Relaxed structures: Ga3AsSb2

The As and Sb atoms of Ga3AsSb2 were arranged in different patterns on the sites that they share. All patterns used one cell of 12 atoms with 6 of these sites, and the atoms and the lattice relaxed.

Ga3AsSb2 (Cm), Imm2 order, relaxed in PBEsol (GPAW):
{"group": "Cm", "cell": {"a": 7.314, "b": 12.675, "c": 4.223, "beta": 125.27}, "sites": [["As", "2a", 0.2485, 0, 0.7484], ["Ga", "2a", 0.0203, 0, 0.0203], ["Ga", "4b", 0.4895, 0.1582, 0.9896], ["Sb", "4b", 0.2511, 0.3344, 0.7511]]}

Ga3AsSb2 (Cc), Cc order, relaxed in PBEsol (GPAW):
{"group": "Cc", "cell": {"a": 7.308, "b": 12.667, "c": 7.302, "beta": 109.33}, "sites": [["As", "4a", 0.3752, 0.4201, 0.375], ["Ga", "4a", 0.2343, 0.0832, 0.9929], ["Ga", "4a", 0.2554, 0.2603, 0.4945], ["Ga", "4a", 0.2598, 0.4243, 0.0124], ["Sb", "4a", 0.3751, 0.2526, 0.8753], ["Sb", "4a", 0.3752, 0.0851, 0.375]]}
